Relaxed structures: Lu2Te3

One point defect at a time was put into Lu2Te3: Te vacancy; Cu interstitial. The perfect cell has 30 atoms. Its lattice was held, and the atoms relaxed.

Lu2Te3 (R-3), relaxed in r2SCAN:
{"group": "R-3", "cell": {"a": 7.435, "c": 21.263}, "sites": [["Lu", "3a", 0, 0, 0], ["Lu", "3b", 0, 0, 0.5], ["Lu", "6c", 0, 0, 0.175], ["Te", "18f", 0.0053, 0.3468, 0.7517]]}

A neutral Te vacancy in Lu2Te3 (R-3), 30-atom cell, relaxed in r2SCAN:
29
Lattice="-3.7173 6.4385 0 3.7173 6.4385 0 0 0 -21.2631" pbc="T T T"
Te 1.157 2.107 -19.47
Te -2.464 4.384 -19.45
Te 1.315 6.395 -19.446
Lu -0.005 8.593 -17.88
Lu 0.008 4.305 -17.712
Lu -3.696 6.454 -17.534
Te -1.138 6.5 -15.953
Te 2.422 8.654 -15.974
Te -1.239 10.663 -15.972
Lu 0.043 8.647 -14.132
Te 1.308 6.625 -12.288
Te 1.17 10.808 -12.296
Te -2.295 8.61 -12.25
Lu 0.024 4.355 -10.781
Lu 0.027 0.134 -10.553
Lu 0.156 8.682 -10.363
Te 2.439 4.43 -8.846
Te -1.206 6.438 -8.844
Lu -0.066 4.192 -7.185
Te 1.185 2.144 -5.364
Te 1.261 10.582 -5.363
Te 1.099 6.312 -5.343
Lu 3.658 6.348 -3.784
Lu -0.055 8.503 -3.609
Lu -0.04 4.211 -3.432
Te -1.362 6.41 -1.878
Te 2.419 8.418 -1.873
Te -1.197 10.695 -1.854
Lu 3.693 6.404 -0.023

A neutral Te vacancy in Lu2Te3 (R-3), 30-atom cell, relaxed in PBEsol:
29
Lattice="-3.6505 6.3229 0 3.6505 6.3229 0 0 0 -21.0033" pbc="T T T"
Te 1.16 2.092 -19.269
Te -2.41 4.272 -19.243
Te 1.262 6.294 -19.237
Lu -0.007 8.443 -17.614
Lu 0.011 4.231 -17.496
Lu -3.622 6.341 -17.365
Te -1.235 2.169 -15.749
Te -1.135 6.366 -15.718
Te -1.224 10.513 -15.743
Lu 0.052 8.51 -13.96
Te -2.489 4.343 -12.166
Te 1.316 6.507 -12.157
Te -2.268 8.474 -12.121
Lu 0.037 4.311 -10.628
Lu 0.038 0.152 -10.388
Lu 0.152 8.547 -10.263
Te 2.422 4.358 -8.694
Te -1.17 6.363 -8.69
Lu -0.092 4.066 -7.106
Te 1.167 2.049 -5.337
Te 1.087 6.193 -5.323
Te 1.192 10.386 -5.333
Lu 3.574 6.215 -3.698
Lu -0.062 8.327 -3.571
Lu -0.044 4.116 -3.443
Te -1.317 6.264 -1.833
Te 2.357 8.282 -1.825
Te -1.207 10.461 -1.801
Lu 3.623 6.28 -0.025

A neutral Cu interstitial in Lu2Te3 (R-3), 30-atom cell, spin-polarized, relaxed in r2SCAN:
31
Lattice="-3.7173 6.4385 0 3.7173 6.4385 0 0 0 -21.2631" pbc="T T T"
Te 1.21 2.169 -19.486
Te -2.422 4.421 -19.484
Te 1.343 6.436 -19.483
Lu 0.043 8.634 -17.908
Lu 0.044 4.341 -17.738
Lu -3.673 6.485 -17.587
Te -1.258 2.241 -16
Te -1.124 6.519 -15.997
Te -1.202 10.697 -16
Lu 0.049 8.626 -14.213
Te 1.29 6.54 -12.375
Te -2.365 8.614 -12.37
Te 1.215 10.742 -12.376
Lu 0.023 4.339 -10.779
Lu -3.662 6.499 -10.674
Lu 0.056 8.613 -10.509
Te -1.136 2.194 -8.905
Te -1.225 6.429 -8.904
Te 2.501 4.379 -8.848
Lu -0.051 4.332 -7.165
Cu -1.046 10.838 -6.188
Te 1.271 2.256 -5.355
Te 1.198 6.456 -5.361
Te -2.379 4.293 -5.305
Lu 0.018 0.042 -3.669
Lu 0.018 8.633 -3.528
Lu 0.066 4.34 -3.41
Te -1.215 2.129 -1.84
Te -1.261 6.516 -1.839
Te -1.142 10.802 -1.82
Lu -3.675 6.497 0

A neutral Cu interstitial in Lu2Te3 (R-3), 30-atom cell, spin-polarized, relaxed in PBEsol:
31
Lattice="-3.6505 6.3229 0 3.6505 6.3229 0 0 0 -21.0033" pbc="T T T"
Te 1.217 2.16 -19.282
Te -2.37 4.313 -19.281
Te 1.289 6.335 -19.281
Lu 0.046 8.483 -17.644
Lu 0.045 4.269 -17.524
Lu -3.606 6.374 -17.42
Te -1.2 2.195 -15.773
Te -1.129 6.383 -15.773
Te -1.186 10.543 -15.775
Lu 0.049 8.474 -14.039
Te -2.433 4.252 -12.257
Te 1.27 6.391 -12.258
Te -2.359 8.47 -12.255
Lu 0.027 4.262 -10.604
Lu -3.603 6.38 -10.542
Lu 0.048 8.464 -10.428
Te -1.148 2.13 -8.768
Te -1.214 6.352 -8.765
Te -1.163 10.614 -8.7
Lu -0.043 4.255 -7.092
Cu -1.06 10.613 -6.011
Te 1.188 6.39 -5.341
Te -2.412 8.466 -5.344
Te -2.323 4.225 -5.249
Lu 0.01 0.03 -3.587
Lu 0.007 8.481 -3.499
Lu 0.091 4.255 -3.423
Te -1.201 2.123 -1.796
Te -1.204 6.38 -1.795
Te -1.139 10.579 -1.756
Lu -3.604 6.39 -0.006
